Relaxed structures: Hf2Co2Au

Films of Hf2Co2Au with (100) faces were cut to different thicknesses. Each has the bulk's composition, and bare surfaces. Indices refer to the conventional cell of the ordered crystal (P4/mbm). The in-plane lattice was held at the bulk's, and all atoms relaxed.

Hf2Co2Au (P4/mbm), relaxed in PBEsol:
{"group": "P4/mbm", "cell": {"a": 6.917, "c": 3.208}, "sites": [["Au", "2b", 0, 0, 0.5], ["Co", "4h", 0.1303, 0.3697, 0.5], ["Hf", "4g", 0.1682, 0.6682, 0]]}

The (100) surface of Hf2Co2Au (P4/mbm), 3.5 Å film, spin-polarized, relaxed in r2SCAN:
5
Lattice="7.0185 0 0 0 3.1678 0 0 0 15.327" pbc="T T F"
Co 2.673 1.584 6.583
Hf 4.755 0 6.803
Au 0 1.584 7.664
Hf 2.264 0 8.524
Co 4.345 1.584 8.744

The (100) surface of Hf2Co2Au (P4/mbm), 3.5 Å film, spin-polarized, relaxed in PBEsol:
5
Lattice="6.917 0 0 0 3.2084 0 0 0 15.327" pbc="T T F"
Hf 4.647 0 6.765
Co 2.559 1.604 6.753
Au 0 1.604 7.664
Hf 2.27 0 8.562
Co 4.358 1.604 8.574

The (100) surface of Hf2Co2Au (P4/mbm), 6.9 Å film, relaxed in r2SCAN:
10
Lattice="7.0185 0 0 0 3.1678 0 0 0 18.7855" pbc="T T F"
Hf 4.656 0 6.68
Co 2.6 1.584 6.73
Au 0.027 1.584 7.658
Co 4.412 1.584 8.523
Hf 2.342 0 8.773
Hf 5.851 0 10.013
Co 0.903 1.584 10.262
Au 3.536 1.584 11.127
Hf 1.147 0 12.106
Co 6.109 1.584 12.056

The (100) surface of Hf2Co2Au (P4/mbm), 6.9 Å film, relaxed in PBEsol:
10
Lattice="6.917 0 0 0 3.2084 0 0 0 18.7855" pbc="T T F"
Hf 4.585 0 6.699
Co 2.557 1.604 6.781
Au 0.03 1.604 7.68
Co 4.355 1.604 8.524
Hf 2.307 0 8.799
Hf 5.765 0 9.987
Co 0.897 1.604 10.261
Au 3.488 1.604 11.106
Co 6.016 1.604 12.005
Hf 1.127 0 12.086

The (100) surface of Hf2Co2Au (P4/mbm), 10.4 Å film, relaxed in r2SCAN:
15
Lattice="7.0185 0 0 0 3.1678 0 0 0 22.2439" pbc="T T F"
Hf 4.615 0 6.659
Co 2.575 1.584 6.712
Au 7.012 1.584 7.595
Co 4.365 1.584 8.54
Hf 2.28 0 8.745
Hf 5.875 0 9.91
Co 0.929 1.584 10.264
Au 3.509 1.584 11.122
Co 6.09 1.584 11.98
Hf 1.144 0 12.334
Hf 4.739 0 13.499
Co 2.654 1.584 13.704
Au 0.006 1.584 14.648
Co 4.444 1.584 15.532
Hf 2.404 0 15.585

The (100) surface of Hf2Co2Au (P4/mbm), 10.4 Å film, relaxed in PBEsol:
15
Lattice="6.917 0 0 0 3.2084 0 0 0 22.2439" pbc="T T F"
Hf 4.532 0 6.711
Co 2.524 1.604 6.787
Au 6.896 1.604 7.648
Co 4.296 1.604 8.571
Hf 2.222 0 8.79
Hf 5.775 0 9.923
Co 0.912 1.604 10.281
Au 3.458 1.604 11.122
Co 6.005 1.604 11.963
Hf 1.142 0 12.321
Hf 4.694 0 13.454
Co 2.621 1.604 13.673
Au 0.021 1.604 14.595
Hf 2.385 0 15.533
Co 4.393 1.604 15.457
